Relaxed structures: Ni3Cu3Sn2

Hydrostatic pressure was applied to Ni3Cu3Sn2. The atoms and the lattice relaxed at each pressure.

Ni3Cu3Sn2 (Pm), relaxed in revPBE (SIESTA):
{"group": "Pm", "cell": {"a": 5.407, "b": 4.325, "c": 5.458, "beta": 118.89}, "sites": [["Cu", "1a", 0.8458, 0, 0.147], ["Cu", "1b", 0.1542, 0.5, 0.8514], ["Cu", "1b", 0.6886, 0.5, 0.852], ["Ni", "1a", 0.3258, 0, 0.1549], ["Ni", "1a", 0.8384, 0, 0.6715], ["Ni", "1b", 0.1578, 0.5, 0.3285], ["Sn", "1a", 0.3284, 0, 0.655], ["Sn", "1b", 0.661, 0.5, 0.3397]]}

Ni3Cu3Sn2 (Pm), at 3 GPa, relaxed in PBE (VASP):
{"group": "Pm", "cell": {"a": 5.323, "b": 4.293, "c": 5.368, "beta": 118.88}, "sites": [["Cu", "1a", 0.8444, 0, 0.1482], ["Cu", "1b", 0.1553, 0.5, 0.8501], ["Cu", "1b", 0.6876, 0.5, 0.8515], ["Ni", "1a", 0.3286, 0, 0.155], ["Ni", "1a", 0.8362, 0, 0.6676], ["Ni", "1b", 0.1586, 0.5, 0.333], ["Sn", "1a", 0.3291, 0, 0.6552], ["Sn", "1b", 0.6603, 0.5, 0.3394]]}

Ni3Cu3Sn2 (Pm), at 3 GPa, relaxed in revPBE (SIESTA):
{"group": "Pm", "cell": {"a": 5.369, "b": 4.3, "c": 5.42, "beta": 118.93}, "sites": [["Cu", "1a", 0.8457, 0, 0.147], ["Cu", "1b", 0.1545, 0.5, 0.8513], ["Cu", "1b", 0.6873, 0.5, 0.8509], ["Ni", "1a", 0.3268, 0, 0.1556], ["Ni", "1a", 0.8377, 0, 0.6715], ["Ni", "1b", 0.1582, 0.5, 0.329], ["Sn", "1a", 0.3279, 0, 0.6553], ["Sn", "1b", 0.6619, 0.5, 0.3394]]}

Ni3Cu3Sn2 (Pm), at 6 GPa, relaxed in PBE (VASP):
{"group": "Pm", "cell": {"a": 5.287, "b": 4.27, "c": 5.332, "beta": 118.88}, "sites": [["Cu", "1a", 0.8439, 0, 0.1487], ["Cu", "1b", 0.1557, 0.5, 0.8496], ["Cu", "1b", 0.6868, 0.5, 0.8511], ["Ni", "1a", 0.3285, 0, 0.1549], ["Ni", "1a", 0.8365, 0, 0.6678], ["Ni", "1b", 0.1587, 0.5, 0.3329], ["Sn", "1a", 0.3294, 0, 0.6554], ["Sn", "1b", 0.6605, 0.5, 0.3395]]}

Ni3Cu3Sn2 (Pm), at 6 GPa, relaxed in revPBE (SIESTA):
{"group": "Pm", "cell": {"a": 5.335, "b": 4.278, "c": 5.379, "beta": 118.87}, "sites": [["Cu", "1a", 0.8453, 0, 0.1479], ["Cu", "1b", 0.1548, 0.5, 0.8507], ["Cu", "1b", 0.6872, 0.5, 0.8509], ["Ni", "1a", 0.3261, 0, 0.1547], ["Ni", "1a", 0.8378, 0, 0.6711], ["Ni", "1b", 0.1586, 0.5, 0.3299], ["Sn", "1a", 0.3288, 0, 0.6557], ["Sn", "1b", 0.6615, 0.5, 0.3391]]}

Ni3Cu3Sn2 (Pm), at 9 GPa, relaxed in PBE (VASP):
{"group": "Pm", "cell": {"a": 5.255, "b": 4.248, "c": 5.299, "beta": 118.88}, "sites": [["Cu", "1a", 0.8434, 0, 0.1492], ["Cu", "1b", 0.1561, 0.5, 0.8492], ["Cu", "1b", 0.6862, 0.5, 0.8508], ["Ni", "1a", 0.3284, 0, 0.1549], ["Ni", "1a", 0.8367, 0, 0.6679], ["Ni", "1b", 0.1588, 0.5, 0.3329], ["Sn", "1a", 0.3297, 0, 0.6556], ["Sn", "1b", 0.6606, 0.5, 0.3395]]}

Ni3Cu3Sn2 (Pm), at 9 GPa, relaxed in revPBE (SIESTA):
{"group": "Pm", "cell": {"a": 5.303, "b": 4.257, "c": 5.35, "beta": 118.94}, "sites": [["Cu", "1a", 0.844, 0, 0.1483], ["Cu", "1b", 0.1558, 0.5, 0.8508], ["Cu", "1b", 0.6864, 0.5, 0.8504], ["Ni", "1a", 0.3262, 0, 0.1548], ["Ni", "1a", 0.8385, 0, 0.6719], ["Ni", "1b", 0.1584, 0.5, 0.3287], ["Sn", "1a", 0.3286, 0, 0.6553], ["Sn", "1b", 0.6622, 0.5, 0.3397]]}
